Tetragonal W2CoC2 from first principles

The starting structure is that of Ta2FeB2 (P4/mbm), with Fe replaced by Co, Ta replaced by W, and B replaced by C.

VASP relaxed the atoms and the lattice in PBE, with PBE PAW potentials (C, Co, W_sv), a 520 eV cutoff, Gaussian smearing of 0.1 eV and 5×5×8 k-points along the computed cell's own vectors. The spins are collinear and spin–orbit coupling is left out, so no moment has an orbital part. An atom's moment is the part within a sphere round it, so the atoms' moments needn't add up to the cell's.

Computing times, on virtual CPUs of a shared Intel Xeon server
Method | k-points | Work | Runs | Total CPU time
PBE (VASP) | 5×5×8 | 1 cell of 10 atoms, relaxed | 12 | 2.1 h
A total includes any relaxation, mostly from another method's geometry, and further runs for band edges, spin states, other properties or references, whose cells and meshes can differ.

A machine-learned potential finds that the relaxed structure, once disturbed, distorts and gains about 137 meV per atom or more. The PBE formation energy is against the pure elements, each relaxed by the same method, and has no fitted corrections. In a test on known compounds, such values lay typically 0.05 eV per atom from measured enthalpies, and over 0.18 in one case of ten.

Property | Method and value
Net spin moment of the 10-atom cell | PBE gives 0.00 μB
Formation energy | PBE gives 0.538 eV/atom
Volume | PBE gives 10.21 Å³ per atom

In PBE the state given has no atom with a moment of 0.1 μB or more, and no gap or one of under 0.1 eV. Its spins started with sizes of 2.5 μB on Co. The crystal was first relaxed from a start with parallel spins, and two other patterns of signs were then tried at that geometry. Both ended with much the same moments as the first. An order that wasn't tried may lie lower. The relaxation kept the symmetry of the atoms and their starting spins. Any distortions of under 0.02 Å were then averaged out.

As the formation energy is positive, the crystal is unstable against its elements in this method.

The crystal is tetragonal, P4/mbm (No. 127), with a = 5.277 Å, c = 3.667 Å. These and the sites are of the conventional cell, and the computed one has 10 atoms.

Element | Site | Position | Spin moment in PBE (μB)
C | 4g | 0.3914, 0.1086, 0 | 0.00
Co | 2a | 0, 0, 0 | 0.00
W | 4h | 0.2133, 0.2867, 1/2 | 0.00